Relaxed structures: GaS

In GaS, one Ga atom in 14 was replaced by V, W or Ir. All runs used one cell of 28 atoms, in which the atoms and the lattice relaxed.

V substituting for Ga in GaS (R-3m), 1 in 14, spin-polarized, relaxed in r2SCAN+D3(BJ):
{"group": "R3", "cell": {"a": 9.517, "c": 23.19}, "sites": [["Ga", "3a", 0, 0, 0.6181], ["Ga", "9b", 0.046, 0.2357, 0.187], ["Ga", "9b", 0.0485, 0.2389, 0.2918], ["Ga", "9b", 0.1419, 0.7138, 0.625], ["Ga", "9b", 0.1425, 0.7114, 0.5203], ["S", "3a", 0, 0, 0.3372], ["S", "3a", 0, 0, 0.807], ["S", "9b", 0.0472, 0.2379, 0.0037], ["S", "9b", 0.0499, 0.2473, 0.4725], ["S", "9b", 0.1423, 0.7128, 0.8073], ["S", "9b", 0.1445, 0.7137, 0.336], ["V", "3a", 0, 0, 0.5067]]}

V substituting for Ga in GaS (R-3m), 1 in 14, spin-polarized, relaxed in rVV10:
{"group": "R3", "cell": {"a": 9.707, "c": 23.164}, "sites": [["Ga", "3a", 0, 0, 0.8127], ["Ga", "9b", 0.0442, 0.8093, 0.5756], ["Ga", "9b", 0.0471, 0.8083, 0.4689], ["Ga", "9b", 0.143, 0.4272, 0.802], ["Ga", "9b", 0.1444, 0.431, 0.9088], ["S", "3a", 0, 0, 0.0895], ["S", "3a", 0, 0, 0.6236], ["S", "9b", 0.0464, 0.812, 0.7579], ["S", "9b", 0.047, 0.8094, 0.2896], ["S", "9b", 0.1378, 0.4216, 0.6241], ["S", "9b", 0.1425, 0.4287, 0.0895], ["V", "3a", 0, 0, 0.9253]]}

W substituting for Ga in GaS (R-3m), 1 in 14, spin-polarized, relaxed in r2SCAN+D3(BJ):
{"group": "R3", "cell": {"a": 9.518, "c": 23.124}, "sites": [["Ga", "3a", 0, 0, 0.6149], ["Ga", "9b", 0.0435, 0.2331, 0.1876], ["Ga", "9b", 0.0485, 0.2391, 0.2926], ["Ga", "9b", 0.1424, 0.7142, 0.6257], ["Ga", "9b", 0.1438, 0.7102, 0.5206], ["S", "3a", 0, 0, 0.3383], ["S", "3a", 0, 0, 0.8057], ["S", "9b", 0.0474, 0.2379, 0.0046], ["S", "9b", 0.0502, 0.2473, 0.4715], ["S", "9b", 0.1411, 0.7112, 0.8074], ["S", "9b", 0.146, 0.713, 0.3355], ["W", "3a", 0, 0, 0.5049]]}

W substituting for Ga in GaS (R-3m), 1 in 14, spin-polarized, relaxed in rVV10:
{"group": "R3", "cell": {"a": 9.72, "c": 23.114}, "sites": [["Ga", "3a", 0, 0, 0.8156], ["Ga", "9b", 0.043, 0.8104, 0.5752], ["Ga", "9b", 0.0476, 0.809, 0.4681], ["Ga", "9b", 0.1427, 0.4269, 0.8011], ["Ga", "9b", 0.1443, 0.4336, 0.9081], ["S", "3a", 0, 0, 0.0882], ["S", "3a", 0, 0, 0.6246], ["S", "9b", 0.0452, 0.8084, 0.2893], ["S", "9b", 0.0457, 0.8138, 0.7584], ["S", "9b", 0.1376, 0.4208, 0.6258], ["S", "9b", 0.1427, 0.4286, 0.0885], ["W", "3a", 0, 0, 0.9274]]}

Ir substituting for Ga in GaS (R-3m), 1 in 14, spin-polarized, relaxed in r2SCAN+D3(BJ):
{"group": "R3", "cell": {"a": 9.539, "c": 22.955}, "sites": [["Ga", "3a", 0, 0, 0.3834], ["Ga", "9b", 0.0428, 0.8108, 0.1473], ["Ga", "9b", 0.0456, 0.8116, 0.0418], ["Ga", "9b", 0.1434, 0.4325, 0.3749], ["Ga", "9b", 0.1438, 0.4343, 0.4803], ["Ir", "3a", 0, 0, 0.4893], ["S", "3a", 0, 0, 0.1962], ["S", "3a", 0, 0, 0.66], ["S", "9b", 0.0434, 0.8061, 0.8605], ["S", "9b", 0.0467, 0.8127, 0.3341], ["S", "9b", 0.137, 0.4206, 0.1902], ["S", "9b", 0.142, 0.4284, 0.6614]]}

Ir substituting for Ga in GaS (R-3m), 1 in 14, spin-polarized, relaxed in rVV10:
{"group": "R3", "cell": {"a": 9.733, "c": 22.952}, "sites": [["Ga", "3a", 0, 0, 0.3304], ["Ga", "9b", 0.0432, 0.2332, 0.8998], ["Ga", "9b", 0.0452, 0.2354, 0.0071], ["Ga", "9b", 0.1441, 0.7102, 0.233], ["Ga", "9b", 0.1444, 0.7128, 0.3404], ["Ir", "3a", 0, 0, 0.2228], ["S", "3a", 0, 0, 0.0554], ["S", "3a", 0, 0, 0.5169], ["S", "9b", 0.0473, 0.2385, 0.7213], ["S", "9b", 0.0497, 0.2453, 0.1886], ["S", "9b", 0.1395, 0.7102, 0.519], ["S", "9b", 0.1469, 0.7132, 0.0489]]}
